Relaxed structures: Ta5Ru

A uniaxial stress strained Ta5Ru along [100]. Positive strain is tensile. Indices refer to the conventional cell of the ordered crystal (Cmmm). On the cubic axes of the simpler crystal in which Ru and Ta aren't told apart, [100] is of the type <110>. The atoms and the rest of the lattice relaxed, so that the only stress is the imposed one.

Ta5Ru (Cmmm), relaxed in BEEF-vdW (VASP):
{"group": "Cmmm", "cell": {"a": 4.674, "b": 13.846, "c": 3.239}, "sites": [["Ru", "2c", 0, 0.5, 0.5], ["Ta", "2a", 0, 0, 0], ["Ta", "4i", 0, 0.3382, 0], ["Ta", "4j", 0, 0.1674, 0.5]]}

Ta5Ru (Cmmm), relaxed in HSE06 (our DFT code):
{"group": "Cmmm", "cell": {"a": 4.648, "b": 13.733, "c": 3.216}, "sites": [["Ru", "2c", 0, 0.5, 0.5], ["Ta", "2a", 0, 0, 0], ["Ta", "4i", 0, 0.3389, 0], ["Ta", "4j", 0, 0.1676, 0.5]]}

Ta5Ru (Cmmm), relaxed in HISS (our DFT code):
{"group": "Cmmm", "cell": {"a": 4.642, "b": 13.803, "c": 3.201}, "sites": [["Ru", "2c", 0, 0.5, 0.5], ["Ta", "2a", 0, 0, 0], ["Ta", "4i", 0, 0.3398, 0], ["Ta", "4j", 0, 0.1685, 0.5]]}

Ta5Ru (Cmmm), +1.5% uniaxial strain along [100], relaxed in r2SCAN (our DFT code):
{"group": "Cmmm", "cell": {"a": 4.719, "b": 13.657, "c": 3.206}, "sites": [["Ru", "2c", 0, 0.5, 0.5], ["Ta", "2a", 0, 0, 0], ["Ta", "4i", 0, 0.3386, 0], ["Ta", "4j", 0, 0.1672, 0.5]]}

Ta5Ru (Cmmm), +1.5% uniaxial strain along [100], relaxed in PBEsol (our DFT code):
{"group": "Cmmm", "cell": {"a": 4.68, "b": 13.577, "c": 3.191}, "sites": [["Ru", "2c", 0, 0.5, 0.5], ["Ta", "2a", 0, 0, 0], ["Ta", "4i", 0, 0.3383, 0], ["Ta", "4j", 0, 0.167, 0.5]]}

Ta5Ru (Cmmm), +1.5% uniaxial strain along [100], relaxed in HSE06 (our DFT code):
{"group": "Cmmm", "cell": {"a": 4.717, "b": 13.643, "c": 3.203}, "sites": [["Ru", "2c", 0, 0.5, 0.5], ["Ta", "2a", 0, 0, 0], ["Ta", "4i", 0, 0.3392, 0], ["Ta", "4j", 0, 0.1673, 0.5]]}

Ta5Ru (Cmmm), +1.5% uniaxial strain along [100], relaxed in HISS (our DFT code):
{"group": "Cmmm", "cell": {"a": 4.712, "b": 13.682, "c": 3.194}, "sites": [["Ru", "2c", 0, 0.5, 0.5], ["Ta", "2a", 0, 0, 0], ["Ta", "4i", 0, 0.34, 0], ["Ta", "4j", 0, 0.168, 0.5]]}

Ta5Ru (Cmmm), +3% uniaxial strain along [100], relaxed in r2SCAN (our DFT code):
{"group": "Cmmm", "cell": {"a": 4.788, "b": 13.575, "c": 3.198}, "sites": [["Ru", "2c", 0, 0.5, 0.5], ["Ta", "2a", 0, 0, 0], ["Ta", "4i", 0, 0.3389, 0], ["Ta", "4j", 0, 0.1671, 0.5]]}

Ta5Ru (Cmmm), +3% uniaxial strain along [100], relaxed in PBEsol (our DFT code):
{"group": "Cmmm", "cell": {"a": 4.749, "b": 13.499, "c": 3.182}, "sites": [["Ru", "2c", 0, 0.5, 0.5], ["Ta", "2a", 0, 0, 0], ["Ta", "4i", 0, 0.3385, 0], ["Ta", "4j", 0, 0.167, 0.5]]}

Ta5Ru (Cmmm), +3% uniaxial strain along [100], relaxed in HSE06 (our DFT code):
{"group": "Cmmm", "cell": {"a": 4.787, "b": 13.556, "c": 3.195}, "sites": [["Ru", "2c", 0, 0.5, 0.5], ["Ta", "2a", 0, 0, 0], ["Ta", "4i", 0, 0.3395, 0], ["Ta", "4j", 0, 0.1669, 0.5]]}

Ta5Ru (Cmmm), +3% uniaxial strain along [100], relaxed in HISS (our DFT code):
{"group": "Cmmm", "cell": {"a": 4.781, "b": 13.57, "c": 3.19}, "sites": [["Ru", "2c", 0, 0.5, 0.5], ["Ta", "2a", 0, 0, 0], ["Ta", "4i", 0, 0.3402, 0], ["Ta", "4j", 0, 0.1675, 0.5]]}

Ta5Ru (Cmmm), +4.5% uniaxial strain along [100], relaxed in r2SCAN (our DFT code):
{"group": "Cmmm", "cell": {"a": 4.858, "b": 13.507, "c": 3.189}, "sites": [["Ru", "2c", 0, 0.5, 0.5], ["Ta", "2a", 0, 0, 0], ["Ta", "4i", 0, 0.3392, 0], ["Ta", "4j", 0, 0.167, 0.5]]}

Ta5Ru (Cmmm), +4.5% uniaxial strain along [100], relaxed in PBEsol (our DFT code):
{"group": "Cmmm", "cell": {"a": 4.818, "b": 13.436, "c": 3.172}, "sites": [["Ru", "2c", 0, 0.5, 0.5], ["Ta", "2a", 0, 0, 0], ["Ta", "4i", 0, 0.3388, 0], ["Ta", "4j", 0, 0.1671, 0.5]]}

Ta5Ru (Cmmm), +4.5% uniaxial strain along [100], relaxed in BEEF-vdW (VASP):
{"group": "Cmmm", "cell": {"a": 4.885, "b": 13.636, "c": 3.207}, "sites": [["Ru", "2c", 0, 0.5, 0.5], ["Ta", "2a", 0, 0, 0], ["Ta", "4i", 0, 0.3388, 0], ["Ta", "4j", 0, 0.1674, 0.5]]}

Ta5Ru (Cmmm), +4.5% uniaxial strain along [100], relaxed in HSE06 (our DFT code):
{"group": "Cmmm", "cell": {"a": 4.857, "b": 13.489, "c": 3.186}, "sites": [["Ru", "2c", 0, 0.5, 0.5], ["Ta", "2a", 0, 0, 0], ["Ta", "4i", 0, 0.3398, 0], ["Ta", "4j", 0, 0.1667, 0.5]]}

Ta5Ru (Cmmm), +4.5% uniaxial strain along [100], relaxed in HISS (our DFT code):
{"group": "Cmmm", "cell": {"a": 4.851, "b": 13.509, "c": 3.177}, "sites": [["Ru", "2c", 0, 0.5, 0.5], ["Ta", "2a", 0, 0, 0], ["Ta", "4i", 0, 0.3405, 0], ["Ta", "4j", 0, 0.1669, 0.5]]}

Ta5Ru (Cmmm), +4.5% uniaxial strain along [100], other dimensions held, relaxed in r2SCAN (our DFT code):
{"group": "Cmmm", "cell": {"a": 4.858, "b": 13.75, "c": 3.215}, "sites": [["Ru", "2c", 0, 0.5, 0.5], ["Ta", "2a", 0, 0, 0], ["Ta", "4i", 0, 0.3392, 0], ["Ta", "4j", 0, 0.1671, 0.5]]}

Ta5Ru (Cmmm), +4.5% uniaxial strain along [100], other dimensions held, relaxed in PBEsol (our DFT code):
{"group": "Cmmm", "cell": {"a": 4.818, "b": 13.662, "c": 3.202}, "sites": [["Ru", "2c", 0, 0.5, 0.5], ["Ta", "2a", 0, 0, 0], ["Ta", "4i", 0, 0.3388, 0], ["Ta", "4j", 0, 0.1671, 0.5]]}

Ta5Ru (Cmmm), +4.5% uniaxial strain along [100], other dimensions held, relaxed in HSE06 (our DFT code):
{"group": "Cmmm", "cell": {"a": 4.857, "b": 13.733, "c": 3.216}, "sites": [["Ru", "2c", 0, 0.5, 0.5], ["Ta", "2a", 0, 0, 0], ["Ta", "4i", 0, 0.3399, 0], ["Ta", "4j", 0, 0.167, 0.5]]}

Ta5Ru (Cmmm), +4.5% uniaxial strain along [100], other dimensions held, relaxed in HISS (our DFT code):
{"group": "Cmmm", "cell": {"a": 4.851, "b": 13.802, "c": 3.201}, "sites": [["Ru", "2c", 0, 0.5, 0.5], ["Ta", "2a", 0, 0, 0], ["Ta", "4i", 0, 0.3408, 0], ["Ta", "4j", 0, 0.1676, 0.5]]}
